Relaxed structures: HfZr3Al2C2

In HfZr3Al2C2, one C atom in 8 (next to 6 Zr) was replaced by N, F or Ge. All runs used one cell of 32 atoms, in which the atoms and the lattice relaxed.

HfZr3Al2C2 (P3m1), relaxed in r2SCAN+SOC:
{"group": "P3m1", "cell": {"a": 3.303, "c": 14.532}, "sites": [["Al", "1a", 0, 0, 0.2506], ["Al", "1b", "1/3", "2/3", 0.748], ["C", "1c", "2/3", "1/3", 0.5032], ["C", "1c", "2/3", "1/3", 0.9991], ["Hf", "1a", 0, 0, 0.5868], ["Zr", "1a", 0, 0, 0.9117], ["Zr", "1b", "1/3", "2/3", 0.0863], ["Zr", "1b", "1/3", "2/3", 0.4142]]}

N substituting for C (next to 6 Zr) in HfZr3Al2C2 (P3m1), 1 in 8, relaxed in r2SCAN:
{"group": "P3m1", "cell": {"a": 6.596, "c": 14.487}, "sites": [["Al", "1b", "1/3", "2/3", 0.2493], ["Al", "1c", "2/3", "1/3", 0.7494], ["Al", "3d", 0.1641, 0.3283, 0.7486], ["Al", "3d", 0.3272, 0.1636, 0.2501], ["C", "1a", 0, 0, 0.5031], ["C", "3d", 0, 0.5, 0.5031], ["C", "3d", 0.5, 0, 0.9992], ["Hf", "1b", "1/3", "2/3", 0.5875], ["Hf", "3d", 0.3334, 0.1667, 0.5869], ["N", "1a", 0, 0, 0.9991], ["Zr", "1b", "1/3", "2/3", 0.9109], ["Zr", "1c", "2/3", "1/3", 0.0873], ["Zr", "1c", "2/3", "1/3", 0.4133], ["Zr", "3d", 0.1661, 0.3322, 0.0857], ["Zr", "3d", 0.1667, 0.3334, 0.414], ["Zr", "3d", 0.3323, 0.1661, 0.9124]]}

N substituting for C (next to 6 Zr) in HfZr3Al2C2 (P3m1), 1 in 8, relaxed in PBEsol:
{"group": "P3m1", "cell": {"a": 6.545, "c": 14.406}, "sites": [["Al", "1b", "1/3", "2/3", 0.2492], ["Al", "1c", "2/3", "1/3", 0.7497], ["Al", "3d", 0.1649, 0.3299, 0.7489], ["Al", "3d", 0.3295, 0.1648, 0.25], ["C", "1a", 0, 0, 0.5026], ["C", "3d", 0, 0.5, 0.5027], ["C", "3d", 0.5, 0, 0.9992], ["Hf", "1b", "1/3", "2/3", 0.5873], ["Hf", "3d", 0.3334, 0.1667, 0.5868], ["N", "1a", 0, 0, 0.9992], ["Zr", "1b", "1/3", "2/3", 0.9114], ["Zr", "1c", "2/3", "1/3", 0.087], ["Zr", "1c", "2/3", "1/3", 0.4137], ["Zr", "3d", 0.166, 0.3319, 0.0855], ["Zr", "3d", 0.1667, 0.3335, 0.4141], ["Zr", "3d", 0.332, 0.166, 0.9128]]}

N substituting for C (next to 6 Zr) in HfZr3Al2C2 (P3m1), 1 in 8, relaxed in r2SCAN+SOC:
{"group": "P3m1", "cell": {"a": 6.593, "c": 14.485}, "sites": [["Al", "1b", "1/3", "2/3", 0.2494], ["Al", "1c", "2/3", "1/3", 0.7492], ["Al", "3d", 0.1641, 0.3281, 0.7485], ["Al", "3d", 0.3273, 0.1636, 0.2501], ["C", "1a", 0, 0, 0.5032], ["C", "3d", 0, 0.5, 0.5032], ["C", "3d", 0.5, 0, 0.9991], ["Hf", "1b", "1/3", "2/3", 0.5876], ["Hf", "3d", 0.3334, 0.1667, 0.5869], ["N", "1a", 0, 0, 0.999], ["Zr", "1b", "1/3", "2/3", 0.9108], ["Zr", "1c", "2/3", "1/3", 0.0873], ["Zr", "1c", "2/3", "1/3", 0.4134], ["Zr", "3d", 0.1661, 0.3322, 0.0857], ["Zr", "3d", 0.1667, 0.3335, 0.4141], ["Zr", "3d", 0.3323, 0.1661, 0.9123]]}

F substituting for C (next to 6 Zr) in HfZr3Al2C2 (P3m1), 1 in 8, relaxed in r2SCAN:
{"group": "P3m1", "cell": {"a": 6.593, "c": 14.502}, "sites": [["Al", "1b", "1/3", "2/3", 0.2517], ["Al", "1c", "2/3", "1/3", 0.7468], ["Al", "3d", 0.1656, 0.3313, 0.7483], ["Al", "3d", 0.3288, 0.1644, 0.2504], ["C", "1a", 0, 0, 0.5032], ["C", "3d", 0.5, 0.0001, 0.5031], ["C", "3d", 0.5002, 0.0004, 0.9993], ["F", "1a", 0, 0, 0.9997], ["Hf", "1b", "1/3", "2/3", 0.5874], ["Hf", "3d", 0.3332, 0.1666, 0.5873], ["Zr", "1b", "1/3", "2/3", 0.9104], ["Zr", "1c", "2/3", "1/3", 0.0883], ["Zr", "1c", "2/3", "1/3", 0.413], ["Zr", "3d", 0.1665, 0.333, 0.4134], ["Zr", "3d", 0.1746, 0.3492, 0.0907], ["Zr", "3d", 0.3494, 0.1747, 0.9074]]}

F substituting for C (next to 6 Zr) in HfZr3Al2C2 (P3m1), 1 in 8, relaxed in PBEsol:
{"group": "P3m1", "cell": {"a": 6.541, "c": 14.426}, "sites": [["Al", "1b", "1/3", "2/3", 0.2514], ["Al", "1c", "2/3", "1/3", 0.7473], ["Al", "3d", 0.166, 0.332, 0.7484], ["Al", "3d", 0.3308, 0.1654, 0.2505], ["C", "1a", 0, 0, 0.5027], ["C", "3d", 0.5, 0.0001, 0.5027], ["C", "3d", 0.5001, 0.0003, 0.9994], ["F", "1a", 0, 0, 0.9997], ["Hf", "1b", "1/3", "2/3", 0.5872], ["Hf", "3d", 0.3331, 0.1665, 0.5871], ["Zr", "1b", "1/3", "2/3", 0.9107], ["Zr", "1c", "2/3", "1/3", 0.088], ["Zr", "1c", "2/3", "1/3", 0.4133], ["Zr", "3d", 0.1665, 0.333, 0.4136], ["Zr", "3d", 0.1741, 0.3482, 0.0901], ["Zr", "3d", 0.3483, 0.1741, 0.9082]]}

F substituting for C (next to 6 Zr) in HfZr3Al2C2 (P3m1), 1 in 8, relaxed in r2SCAN+SOC:
{"group": "P3m1", "cell": {"a": 6.591, "c": 14.501}, "sites": [["Al", "1b", "1/3", "2/3", 0.2518], ["Al", "1c", "2/3", "1/3", 0.7467], ["Al", "3d", 0.1655, 0.331, 0.7482], ["Al", "3d", 0.3287, 0.1644, 0.2504], ["C", "1a", 0, 0, 0.5034], ["C", "3d", 0.5, 0.0001, 0.5032], ["C", "3d", 0.5002, 0.0003, 0.9993], ["F", "1a", 0, 0, 0.9996], ["Hf", "1b", "1/3", "2/3", 0.5874], ["Hf", "3d", 0.3332, 0.1666, 0.5873], ["Zr", "1b", "1/3", "2/3", 0.9103], ["Zr", "1c", "2/3", "1/3", 0.0882], ["Zr", "1c", "2/3", "1/3", 0.4131], ["Zr", "3d", 0.1665, 0.333, 0.4134], ["Zr", "3d", 0.1746, 0.3491, 0.0907], ["Zr", "3d", 0.3494, 0.1747, 0.9073]]}

Ge substituting for C (next to 6 Zr) in HfZr3Al2C2 (P3m1), 1 in 8, relaxed in r2SCAN:
{"group": "P3m1", "cell": {"a": 6.71, "c": 14.547}, "sites": [["Al", "1b", "1/3", "2/3", 0.2581], ["Al", "1c", "2/3", "1/3", 0.741], ["Al", "3d", 0.177, 0.3539, 0.7468], ["Al", "3d", 0.3559, 0.1779, 0.252], ["C", "1a", 0, 0, 0.5032], ["C", "3d", 0, 0.5, 0.999], ["C", "3d", 0.5001, 0.0002, 0.5031], ["Ge", "1a", 0, 0, 0.9995], ["Hf", "1b", "1/3", "2/3", 0.5837], ["Hf", "3d", 0.3322, 0.1661, 0.5865], ["Zr", "1b", "1/3", "2/3", 0.9145], ["Zr", "1c", "2/3", "1/3", 0.0833], ["Zr", "1c", "2/3", "1/3", 0.4173], ["Zr", "3d", 0.1661, 0.3321, 0.4142], ["Zr", "3d", 0.1796, 0.3593, 0.0941], ["Zr", "3d", 0.3585, 0.1793, 0.9042]]}

Ge substituting for C (next to 6 Zr) in HfZr3Al2C2 (P3m1), 1 in 8, relaxed in PBEsol:
{"group": "P3m1", "cell": {"a": 6.653, "c": 14.471}, "sites": [["Al", "1b", "1/3", "2/3", 0.2584], ["Al", "1c", "2/3", "1/3", 0.7408], ["Al", "3d", 0.173, 0.346, 0.747], ["Al", "3d", 0.3471, 0.1736, 0.2518], ["C", "1a", 0, 0, 0.5027], ["C", "3d", 0, 0.5, 0.9991], ["C", "3d", 0.5, 0.0001, 0.5026], ["Ge", "1a", 0, 0, 0.9996], ["Hf", "1b", "1/3", "2/3", 0.5844], ["Hf", "3d", 0.3323, 0.1662, 0.5861], ["Zr", "1b", "1/3", "2/3", 0.9142], ["Zr", "1c", "2/3", "1/3", 0.0839], ["Zr", "1c", "2/3", "1/3", 0.4165], ["Zr", "3d", 0.1661, 0.3322, 0.4147], ["Zr", "3d", 0.1802, 0.3605, 0.0937], ["Zr", "3d", 0.3598, 0.1799, 0.9048]]}

Ge substituting for C (next to 6 Zr) in HfZr3Al2C2 (P3m1), 1 in 8, relaxed in r2SCAN+SOC:
{"group": "P3m1", "cell": {"a": 6.708, "c": 14.545}, "sites": [["Al", "1b", "1/3", "2/3", 0.2581], ["Al", "1c", "2/3", "1/3", 0.7409], ["Al", "3d", 0.177, 0.354, 0.7466], ["Al", "3d", 0.3561, 0.1781, 0.252], ["C", "1a", 0, 0, 0.5034], ["C", "3d", 0.0001, 0.5, 0.999], ["C", "3d", 0.5001, 0.0001, 0.5032], ["Ge", "1a", 0, 0, 0.9994], ["Hf", "1b", "1/3", "2/3", 0.5837], ["Hf", "3d", 0.3322, 0.1661, 0.5866], ["Zr", "1b", "1/3", "2/3", 0.9144], ["Zr", "1c", "2/3", "1/3", 0.0833], ["Zr", "1c", "2/3", "1/3", 0.4174], ["Zr", "3d", 0.1661, 0.3321, 0.4142], ["Zr", "3d", 0.1796, 0.3592, 0.0941], ["Zr", "3d", 0.3585, 0.1793, 0.9041]]}
